Computed properties of Sr2HgP2 (I4/mmm)

The starting structure is a calculated one, made by putting other elements into a structure from the Materials Project or the Crystallography Open Database and relaxing it with the learned potential PET-OMat.

How was it computed?
The geometry is from HSE06 (VASP, 520 eV cutoff) under symmetry constraints. Values from r2SCAN (VASP) and the machine-learned potential PET-OMat-S follow a separate relaxation.

Computing times, on virtual CPUs of a shared Intel Xeon server
Method | k-points | One run
HSE06 (VASP) | 5×5×5 | 5.1 min on 16 CPUs
r2SCAN (VASP) | 5×5×5 | 2 min on 1 CPU
LAK (VASP) | 5×5×5 | 2.2 min on 1 CPU
r2SCAN0 (VASP) | 4×4×4 | 2.5 min on 16 CPUs
PET-OMat-S | n/a | under 1 s on 1 CPU
One run is the wall time to compute the 5-atom cell from scratch, at fixed geometry with those k-points, plus any analysis of its bands, orbitals and charges, which differs between methods. Semilocal runs correct the energies, forces and stresses of r2SCAN0 (VASP) for a coarse k-mesh, and a single run's time leaves them out.

Spin-orbit coupling is left out of the properties listed below, though the crystal holds Hg. The formation energy's elemental references include orthorhombic P.

What does the calculation predict?
Property | HSE06 | r2SCAN | PET-OMat-S
Band gap (eV) | 0.96 | 0.50 | n/a
Formation energy (eV/atom) | −0.908 | −0.969 | −0.823
Volume per atom (Å³) | 31.31 | 31.20 | 31.55
Bulk modulus (GPa) | n/a | n/a | 34

In HSE06 the gap is indirect. r2SCAN0 typically makes a semiconductor's gap 0.7 eV too wide. The hybrid r2SCAN0 in the program VASP disagrees on the band gap, giving 1.65 eV. SOGGA typically makes a semiconductor's gap 1.2 eV too narrow. SOGGA in the program VASP disagrees on the band gap, giving 0.06 eV.

What is known of its stability?
At 0 K, PBEsol in the program VASP finds almost no stiffness against one strain.

Where are the atoms?
data_Sr2HgP2
_symmetry_space_group_name_H-M 'I4/mmm'
_symmetry_Int_Tables_number 139
_cell_length_a 4.418
_cell_length_b 4.418
_cell_length_c 16.045
_cell_angle_alpha 90
_cell_angle_beta 90
_cell_angle_gamma 90
loop_
_atom_site_label
_atom_site_fract_x
_atom_site_fract_y
_atom_site_fract_z
P1 0 0 0.1487
Sr1 0 0 0.337
Hg1 0 0 0